Relaxed structures: Rb4KH5

In Rb4KH5, every K atom was replaced by Li, Na or Ag. Each began in the structure of Rb4KH5, and the atoms and the lattice relaxed within its symmetry.

Rb4KH5 (R-3m), relaxed in BLYP (VASP):
{"group": "R-3m", "cell": {"a": 4.286, "c": 52.525}, "sites": [["H", "3b", 0, 0, 0.5], ["H", "6c", 0, 0, 0.0988], ["H", "6c", 0, 0, 0.3024], ["K", "3a", 0, 0, 0], ["Rb", "6c", 0, 0, 0.2006], ["Rb", "6c", 0, 0, 0.3982]]}

Rb4KH5 (R-3m), relaxed in r2SCAN+D3(BJ)-ATM (our DFT code):
{"group": "R-3m", "cell": {"a": 4.16, "c": 51.069}, "sites": [["H", "3b", 0, 0, 0.5], ["H", "6c", 0, 0, 0.0987], ["H", "6c", 0, 0, 0.3026], ["K", "3a", 0, 0, 0], ["Rb", "6c", 0, 0, 0.2006], ["Rb", "6c", 0, 0, 0.3981]]}

Rb4KH5 (R-3m), relaxed in r2SCAN-L (VASP):
{"group": "R-3m", "cell": {"a": 4.153, "c": 50.959}, "sites": [["H", "3b", 0, 0, 0.5], ["H", "6c", 0, 0, 0.0988], ["H", "6c", 0, 0, 0.3025], ["K", "3a", 0, 0, 0], ["Rb", "6c", 0, 0, 0.2006], ["Rb", "6c", 0, 0, 0.3983]]}

Rb4KH5 (R-3m), relaxed in optB88-vdW (CP2K):
{"group": "R-3m", "cell": {"a": 4.154, "c": 50.944}, "sites": [["H", "3b", 0, 0, 0.5], ["H", "6c", 0, 0, 0.0988], ["H", "6c", 0, 0, 0.3026], ["K", "3a", 0, 0, 0], ["Rb", "6c", 0, 0, 0.2006], ["Rb", "6c", 0, 0, 0.3982]]}

Rb4LiH5 (R-3m), unstable to distortion according to a learned potential, relaxed in PBEsol (our DFT code):
{"group": "R-3m", "cell": {"a": 3.943, "c": 49.141}, "sites": [["H", "3b", 0, 0, 0.5], ["H", "6c", 0, 0, 0.0946], ["H", "6c", 0, 0, 0.3114], ["Li", "3a", 0, 0, 0], ["Rb", "6c", 0, 0, 0.2027], ["Rb", "6c", 0, 0, 0.3919]]}

Rb4LiH5 (R-3m), unstable to distortion according to a learned potential, relaxed in BLYP (VASP):
{"group": "R-3m", "cell": {"a": 4.096, "c": 50.658}, "sites": [["H", "3b", 0, 0, 0.5], ["H", "6c", 0, 0, 0.0949], ["H", "6c", 0, 0, 0.3102], ["Li", "3a", 0, 0, 0], ["Rb", "6c", 0, 0, 0.2025], ["Rb", "6c", 0, 0, 0.3924]]}

Rb4LiH5 (R-3m), unstable to distortion according to a learned potential, relaxed in r2SCAN-L (VASP):
{"group": "R-3m", "cell": {"a": 3.936, "c": 49.624}, "sites": [["H", "3b", 0, 0, 0.5], ["H", "6c", 0, 0, 0.0947], ["H", "6c", 0, 0, 0.311], ["Li", "3a", 0, 0, 0], ["Rb", "6c", 0, 0, 0.2026], ["Rb", "6c", 0, 0, 0.3921]]}

Rb4LiH5 (R-3m), unstable to distortion according to a learned potential, relaxed in HSE06 (our DFT code):
{"group": "R-3m", "cell": {"a": 4.006, "c": 49.886}, "sites": [["H", "3b", 0, 0, 0.5], ["H", "6c", 0, 0, 0.0947], ["H", "6c", 0, 0, 0.3109], ["Li", "3a", 0, 0, 0], ["Rb", "6c", 0, 0, 0.2026], ["Rb", "6c", 0, 0, 0.3921]]}

Rb4LiH5 (R-3m), unstable to distortion according to a learned potential, relaxed in optB88-vdW (CP2K):
{"group": "R-3m", "cell": {"a": 3.971, "c": 49.581}, "sites": [["H", "3b", 0, 0, 0.5], ["H", "6c", 0, 0, 0.0951], ["H", "6c", 0, 0, 0.3104], ["Li", "3a", 0, 0, 0], ["Rb", "6c", 0, 0, 0.2025], ["Rb", "6c", 0, 0, 0.3926]]}

Rb4NaH5 (R-3m), relaxed in BLYP (VASP):
{"group": "R-3m", "cell": {"a": 4.169, "c": 51.38}, "sites": [["H", "3b", 0, 0, 0.5], ["H", "6c", 0, 0, 0.0964], ["H", "6c", 0, 0, 0.3072], ["Na", "3a", 0, 0, 0], ["Rb", "6c", 0, 0, 0.2018], ["Rb", "6c", 0, 0, 0.3947]]}

Rb4NaH5 (R-3m), relaxed in r2SCAN-L (VASP):
{"group": "R-3m", "cell": {"a": 4.017, "c": 50.289}, "sites": [["H", "3b", 0, 0, 0.5], ["H", "6c", 0, 0, 0.0964], ["H", "6c", 0, 0, 0.3076], ["Na", "3a", 0, 0, 0], ["Rb", "6c", 0, 0, 0.2018], ["Rb", "6c", 0, 0, 0.3946]]}

Rb4NaH5 (R-3m), relaxed in optB88-vdW (CP2K):
{"group": "R-3m", "cell": {"a": 4.044, "c": 50.168}, "sites": [["H", "3b", 0, 0, 0.5], ["H", "6c", 0, 0, 0.0966], ["H", "6c", 0, 0, 0.3072], ["Na", "3a", 0, 0, 0], ["Rb", "6c", 0, 0, 0.2017], ["Rb", "6c", 0, 0, 0.3949]]}

Rb4AgH5 (R-3m), unstable to distortion according to a learned potential, relaxed in BLYP (VASP):
{"group": "R-3m", "cell": {"a": 4.069, "c": 50.323}, "sites": [["Ag", "3a", 0, 0, 0], ["H", "3b", 0, 0, 0.5], ["H", "6c", 0, 0, 0.0942], ["H", "6c", 0, 0, 0.3134], ["Rb", "6c", 0, 0, 0.2029], ["Rb", "6c", 0, 0, 0.3914]]}

Rb4AgH5 (R-3m), unstable to distortion according to a learned potential, relaxed in r2SCAN+D3(BJ)-ATM (our DFT code):
{"group": "R-3m", "cell": {"a": 3.866, "c": 49.491}, "sites": [["Ag", "3a", 0, 0, 0], ["H", "3b", 0, 0, 0.5], ["H", "6c", 0, 0, 0.0935], ["H", "6c", 0, 0, 0.3149], ["Rb", "6c", 0, 0, 0.2033], ["Rb", "6c", 0, 0, 0.3904]]}

Rb4AgH5 (R-3m), unstable to distortion according to a learned potential, relaxed in r2SCAN-L (VASP):
{"group": "R-3m", "cell": {"a": 3.89, "c": 49.304}, "sites": [["Ag", "3a", 0, 0, 0], ["H", "3b", 0, 0, 0.5], ["H", "6c", 0, 0, 0.0937], ["H", "6c", 0, 0, 0.3145], ["Rb", "6c", 0, 0, 0.2031], ["Rb", "6c", 0, 0, 0.3907]]}

Rb4AgH5 (R-3m), unstable to distortion according to a learned potential, relaxed in optB88-vdW (CP2K):
{"group": "R-3m", "cell": {"a": 3.921, "c": 49.13}, "sites": [["Ag", "3a", 0, 0, 0], ["H", "3b", 0, 0, 0.5], ["H", "6c", 0, 0, 0.0939], ["H", "6c", 0, 0, 0.3141], ["Rb", "6c", 0, 0, 0.2031], ["Rb", "6c", 0, 0, 0.391]]}

Rb4AgH5 (R-3m), held on the lattice of Rb4KH5, relaxed in r2SCAN (our DFT code):
{"group": "R-3m", "cell": {"a": 4.194, "c": 51.484}, "sites": [["Ag", "3a", 0, 0, 0], ["H", "3b", 0, 0, 0.5], ["H", "6c", 0, 0, 0.0929], ["H", "6c", 0, 0, 0.3145], ["Rb", "6c", 0, 0, 0.2035], ["Rb", "6c", 0, 0, 0.3895]]}

Rb4AgH5 (R-3m), held on the lattice of Rb4KH5, relaxed in BLYP (VASP):
{"group": "R-3m", "cell": {"a": 4.286, "c": 52.53}, "sites": [["Ag", "3a", 0, 0, 0], ["H", "3b", 0, 0, 0.5], ["H", "6c", 0, 0, 0.0941], ["H", "6c", 0, 0, 0.3126], ["Rb", "6c", 0, 0, 0.203], ["Rb", "6c", 0, 0, 0.3911]]}

Rb4AgH5 (R-3m), held on the lattice of Rb4KH5, relaxed in r2SCAN-L (VASP):
{"group": "R-3m", "cell": {"a": 4.153, "c": 50.963}, "sites": [["Ag", "3a", 0, 0, 0], ["H", "3b", 0, 0, 0.5], ["H", "6c", 0, 0, 0.0932], ["H", "6c", 0, 0, 0.3142], ["Rb", "6c", 0, 0, 0.2034], ["Rb", "6c", 0, 0, 0.3898]]}

Rb4AgH5 (R-3m), held on the lattice of Rb4KH5, relaxed in optB88-vdW (CP2K):
{"group": "R-3m", "cell": {"a": 4.155, "c": 50.945}, "sites": [["Ag", "3a", 0, 0, 0], ["H", "3b", 0, 0, 0.5], ["H", "6c", 0, 0, 0.0936], ["H", "6c", 0, 0, 0.3136], ["Rb", "6c", 0, 0, 0.2032], ["Rb", "6c", 0, 0, 0.3904]]}
